Relaxed structures: SnZnO2

Hydrostatic pressure was applied to SnZnO2. The atoms and the lattice relaxed at each pressure.

SnZnO2 (Pm), unstable to distortion according to a learned potential, relaxed in rev-vdW-DF2 (VASP):
{"group": "Pm", "cell": {"a": 4.665, "b": 3.313, "c": 5.374, "beta": 115.36}, "sites": [["O", "1a", 0.2409, 0, 0.1995], ["O", "1b", 0.7262, 0.5, 0.669], ["Sn", "1a", 0.4191, 0, 0.6266], ["Zn", "1b", 0.1138, 0.5, 0.0048]]}

SnZnO2 (Pm), at 0.5 GPa, relaxed in rev-vdW-DF2 (VASP):
{"group": "Pm", "cell": {"a": 4.555, "b": 3.309, "c": 5.312, "beta": 114.55}, "sites": [["O", "1a", 0.2301, 0, 0.2024], ["O", "1b", 0.7313, 0.5, 0.6616], ["Sn", "1a", 0.4213, 0, 0.6308], ["Zn", "1b", 0.1173, 0.5, 0.0051]]}

SnZnO2 (Pm), at 1 GPa, relaxed in rev-vdW-DF2 (VASP):
{"group": "Pm", "cell": {"a": 4.455, "b": 3.307, "c": 5.252, "beta": 114.0}, "sites": [["O", "1a", 0.2174, 0, 0.2052], ["O", "1b", 0.7364, 0.5, 0.6538], ["Sn", "1a", 0.4244, 0, 0.6351], ["Zn", "1b", 0.1218, 0.5, 0.0059]]}

SnZnO2 (Pm), at 1.5 GPa, relaxed in rev-vdW-DF2 (VASP):
{"group": "Pm", "cell": {"a": 4.38, "b": 3.303, "c": 5.191, "beta": 113.83}, "sites": [["O", "1a", 0.2023, 0, 0.2075], ["O", "1b", 0.7403, 0.5, 0.6459], ["Sn", "1a", 0.4288, 0, 0.6401], ["Zn", "1b", 0.1286, 0.5, 0.0065]]}

SnZnO2 (Pm), at 2 GPa, relaxed in rev-vdW-DF2 (VASP):
{"group": "Pm", "cell": {"a": 4.323, "b": 3.298, "c": 5.13, "beta": 114.21}, "sites": [["O", "1a", 0.1856, 0, 0.2086], ["O", "1b", 0.7416, 0.5, 0.6385], ["Sn", "1a", 0.4329, 0, 0.6456], ["Zn", "1b", 0.1399, 0.5, 0.0073]]}
